Computed properties of Ta3Nb4C7 (C2/m)

This crystal was modelled from Ta3Nb4N7 (C2/m; itself made from NbN by substitution) by replacing N by C.

VASP relaxed the cell in PBEsol, with PBE PAW potentials (C, Nb_sv, Ta_pv), a 520 eV cutoff, Gaussian smearing of 0.1 eV. A copy was also relaxed with the machine-learned potential MACE-MPA-0.

Computing times, on virtual CPUs of a shared server
Method | k-points | One run
PBEsol (VASP) | 9×9×4 | 5.1 min on 8 CPUs
MS2 (VASP) | 9×9×4 | 4.2 min on 12 CPUs
MACE-MPA-0 | n/a | 1.2 s on 1 CPU
One run is the wall time to compute the 14-atom cell from scratch, at fixed geometry with those k-points, plus any analysis of its bands, orbitals and charges, which differs between methods.

The density of states is a broadened average over interpolated bands, and can be 20% or more from the value at the Fermi level itself. The formation energy's elemental references include diamond-cubic C.

Monoclinic, C2/m (No. 12), with a = 13.713 Å, b = 3.145 Å, c = 7.702 Å, β = 112.1°
C 4i (0.1419, 0, 0.429), 4i (0.4286, 0, 0.286), 4i (0.7146, 0, 0.140), 2a (0, 0, 0)
Nb 4i (0.2842, 0, 0.358), 4i (0.5731, 0, 0.215)
Ta 2c (0, 0, 1/2), 4i (0.8581, 0, 0.072)

At 0 K, MACE-MPA-0 finds no imaginary vibration in a supercell of 56 atoms.

Property | Method and value
Formation energy (eV/atom) | PBEsol gives −0.658, MACE-MPA-0 gives −0.589
Volume per atom (Å³) | PBEsol gives 10.99, MACE-MPA-0 gives 11.34
Bulk modulus (GPa) | MACE-MPA-0 gives 353
Density of states within 0.4 eV of E_F (states/eV per atom) | PBEsol gives 0.33

It has no band gap in PBEsol, and the states at the Fermi level are mainly Nb d and Ta d.